Relaxed structures: PdSe

In PdSe, one Pd atom in 18 was replaced by Cu or Au. All runs used one cell of 36 atoms, in which the atoms and the lattice relaxed.

PdSe (P-3m1), relaxed in PBE (VASP):
{"group": "P-3m1", "cell": {"a": 3.876, "c": 5.76}, "sites": [["Pd", "1a", 0, 0, 0], ["Pd", "1b", 0, 0, 0.5], ["Se", "2d", "1/3", "2/3", 0.7493]]}

PdSe (P-3m1), relaxed in r2SCAN+rVV10 (VASP):
{"group": "P-3m1", "cell": {"a": 3.821, "c": 5.772}, "sites": [["Pd", "1a", 0, 0, 0], ["Pd", "1b", 0, 0, 0.5], ["Se", "2d", "1/3", "2/3", 0.7493]]}

Cu substituting for Pd in PdSe (P-3m1), 1 in 18, relaxed in PBE (VASP):
{"group": "R-3m", "cell": {"a": 11.645, "c": 17.173}, "sites": [["Cu", "3a", 0, 0, 0], ["Pd", "3b", 0, 0, 0.5], ["Pd", "6c", 0, 0, 0.1615], ["Pd", "6c", 0, 0, 0.3316], ["Pd", "18f", 0, 0.3345, 0], ["Pd", "18g", 0, 0.3359, 0.5], ["Se", "18h", 0.1101, 0.5551, 0.5856], ["Se", "18h", 0.1106, 0.2212, 0.2483], ["Se", "18h", 0.1108, 0.2217, 0.5826]]}

Au substituting for Pd in PdSe (P-3m1), 1 in 18, relaxed in PBE (VASP):
{"group": "R-3m", "cell": {"a": 11.686, "c": 17.257}, "sites": [["Au", "3a", 0, 0, 0], ["Pd", "3b", 0, 0, 0.5], ["Pd", "6c", 0, 0, 0.1654], ["Pd", "6c", 0, 0, 0.3322], ["Pd", "18f", 0, 0.3347, 0], ["Pd", "18g", 0, 0.3317, 0.5], ["Se", "18h", 0.1044, 0.5522, 0.5812], ["Se", "18h", 0.1105, 0.221, 0.5832], ["Se", "18h", 0.111, 0.2219, 0.2492]]}

Au substituting for Pd in PdSe (P-3m1), 1 in 18, relaxed in r2SCAN+rVV10 (VASP):
{"group": "R-3m", "cell": {"a": 11.52, "c": 17.285}, "sites": [["Au", "3a", 0, 0, 0], ["Pd", "3b", 0, 0, 0.5], ["Pd", "6c", 0, 0, 0.1654], ["Pd", "6c", 0, 0, 0.3321], ["Pd", "18f", 0, 0.3352, 0], ["Pd", "18g", 0, 0.3319, 0.5], ["Se", "18h", 0.1045, 0.5522, 0.5818], ["Se", "18h", 0.1105, 0.2209, 0.5832], ["Se", "18h", 0.111, 0.2219, 0.249]]}
